Relaxed structures: K2Mg2SbBi

The Sb and Bi atoms of K2Mg2SbBi were arranged in different patterns on the sites that they share. All patterns used one cell of 24 atoms with 8 of these sites, and the atoms and the lattice relaxed.

K2Mg2SbBi (P4mm), relaxed in PBEsol (VASP):
{"group": "P4mm", "cell": {"a": 4.822, "c": 8.289}, "sites": [["Bi", "1b", 0.5, 0.5, 0.5702], ["K", "1a", 0, 0, 0.7157], ["K", "1b", 0.5, 0.5, 0.0161], ["Mg", "2c", 0, 0.5, 0.3606], ["Sb", "1a", 0, 0, 0.1601]]}

K2Mg2SbBi (Pmma), relaxed in HSE06 (VASP):
{"group": "Pmma", "cell": {"a": 6.868, "b": 6.867, "c": 8.365}, "sites": [["Bi", "2f", 0.25, 0.5, 0.2053], ["K", "2e", 0.25, 0, 0.3533], ["K", "2f", 0.25, 0.5, 0.6538], ["Mg", "4g", 0, 0.2468, 0], ["Sb", "2e", 0.25, 0, 0.8025]]}

K2Mg2SbBi (Pmma), relaxed in PBEsol (VASP):
{"group": "Pmma", "cell": {"a": 6.822, "b": 6.822, "c": 8.286}, "sites": [["Bi", "2f", 0.25, 0.5, 0.2089], ["K", "2e", 0.25, 0, 0.3531], ["K", "2f", 0.25, 0.5, 0.6539], ["Mg", "4g", 0, 0.2469, 0], ["Sb", "2e", 0.25, 0, 0.7989]]}

K2Mg2SbBi (Pmma), relaxed in r2SCAN (VASP):
{"group": "Pmma", "cell": {"a": 6.869, "b": 6.869, "c": 8.33}, "sites": [["Bi", "2f", 0.25, 0.5, 0.2059], ["K", "2e", 0.25, 0, 0.3539], ["K", "2f", 0.25, 0.5, 0.6528], ["Mg", "4g", 0, 0.2471, 0], ["Sb", "2e", 0.25, 0, 0.802]]}

K2Mg2SbBi (I-4m2), relaxed in PBEsol (VASP):
{"group": "I-4m2", "cell": {"a": 9.645, "c": 16.581}, "sites": [["Bi", "8i", 0, 0.25, 0.3951], ["K", "8i", 0, 0.2461, 0.174], ["K", "8i", 0, 0.2537, 0.6754], ["Mg", "2a", 0, 0, 0], ["Mg", "2b", 0, 0, 0.5], ["Mg", "4f", 0, 0.5, 0.5001], ["Mg", "8g", 0.2492, 0.2492, 0], ["Sb", "8i", 0, 0.25, 0.8999]]}

K2Mg2SbBi (I-4m2), relaxed in r2SCAN (VASP):
{"group": "I-4m2", "cell": {"a": 9.712, "c": 16.666}, "sites": [["Bi", "8i", 0, 0.25, 0.3967], ["K", "8i", 0, 0.2466, 0.1745], ["K", "8i", 0, 0.2533, 0.6759], ["Mg", "2a", 0, 0, 0], ["Mg", "2b", 0, 0, 0.5], ["Mg", "4f", 0, 0.5, 0.5001], ["Mg", "8g", 0.2492, 0.2492, 0], ["Sb", "8i", 0, 0.2501, 0.9013]]}

K2Mg2SbBi (P21/m), relaxed in HSE06 (VASP):
{"group": "P2_1/m", "cell": {"a": 9.675, "b": 4.854, "c": 9.675, "beta": 119.77}, "sites": [["Bi", "2e", 0.4781, 0.25, 0.7719], ["K", "2e", 0.1959, 0.25, 0.0467], ["K", "2e", 0.2956, 0.75, 0.447], ["Mg", "2e", 0.124, 0.25, 0.6241], ["Mg", "2e", 0.3739, 0.75, 0.8741], ["Sb", "2e", 0.0266, 0.75, 0.7234]]}

K2Mg2SbBi (P21/m), relaxed in PBEsol (VASP):
{"group": "P2_1/m", "cell": {"a": 9.589, "b": 4.822, "c": 9.593, "beta": 119.62}, "sites": [["Bi", "2e", 0.2299, 0.75, 0.5201], ["K", "2e", 0.0467, 0.25, 0.1959], ["K", "2e", 0.4471, 0.75, 0.2952], ["Mg", "2e", 0.1258, 0.25, 0.6259], ["Mg", "2e", 0.3758, 0.75, 0.8759], ["Sb", "2e", 0.2748, 0.25, 0.9751]]}

K2Mg2SbBi (P21/m), relaxed in r2SCAN (VASP):
{"group": "P2_1/m", "cell": {"a": 9.644, "b": 4.856, "c": 9.646, "beta": 119.54}, "sites": [["Bi", "2e", 0.2283, 0.75, 0.5216], ["K", "2e", 0.0475, 0.25, 0.1958], ["K", "2e", 0.447, 0.75, 0.2961], ["Mg", "2e", 0.1258, 0.25, 0.6259], ["Mg", "2e", 0.3758, 0.75, 0.8758], ["Sb", "2e", 0.2763, 0.25, 0.9736]]}
